Relaxed structures: CaCd2ZnO4

The Zn and Cd atoms of CaCd2ZnO4 were arranged in different patterns on the sites that they share. All patterns used one cell of 16 atoms with 6 of these sites, and the atoms and the lattice relaxed.

CaCd2ZnO4 (Pm), Pm order with 46% unlike pairs, relaxed in PBE (VASP):
{"group": "Pm", "cell": {"a": 5.681, "b": 3.61, "c": 6.243, "beta": 90.47}, "sites": [["Ca", "1a", 0.4974, 0, 0.6791], ["Cd", "1a", 0.994, 0, 0.3324], ["Cd", "1b", 0.4923, 0.5, 0.1603], ["O", "1a", 0.3889, 0, 0.3373], ["O", "1a", 0.9034, 0, 0.6868], ["O", "1b", 0.3523, 0.5, 0.8324], ["O", "1b", 0.8887, 0.5, 0.1389], ["Zn", "1b", 0.0041, 0.5, 0.8328]]}

CaCd2ZnO4 (Pm), Pm order with 62% unlike pairs, relaxed in PBE (VASP):
{"group": "Pm", "cell": {"a": 5.674, "b": 3.606, "c": 6.25, "beta": 90.03}, "sites": [["Ca", "1a", 0.4968, 0, 0.6572], ["Cd", "1b", 0.4947, 0.5, 0.1695], ["Cd", "1b", 0.9978, 0.5, 0.8411], ["O", "1a", 0.3501, 0, 0.3261], ["O", "1a", 0.8975, 0, 0.6446], ["O", "1b", 0.3899, 0.5, 0.8334], ["O", "1b", 0.8947, 0.5, 0.1932], ["Zn", "1a", 0.9998, 0, 0.3348]]}
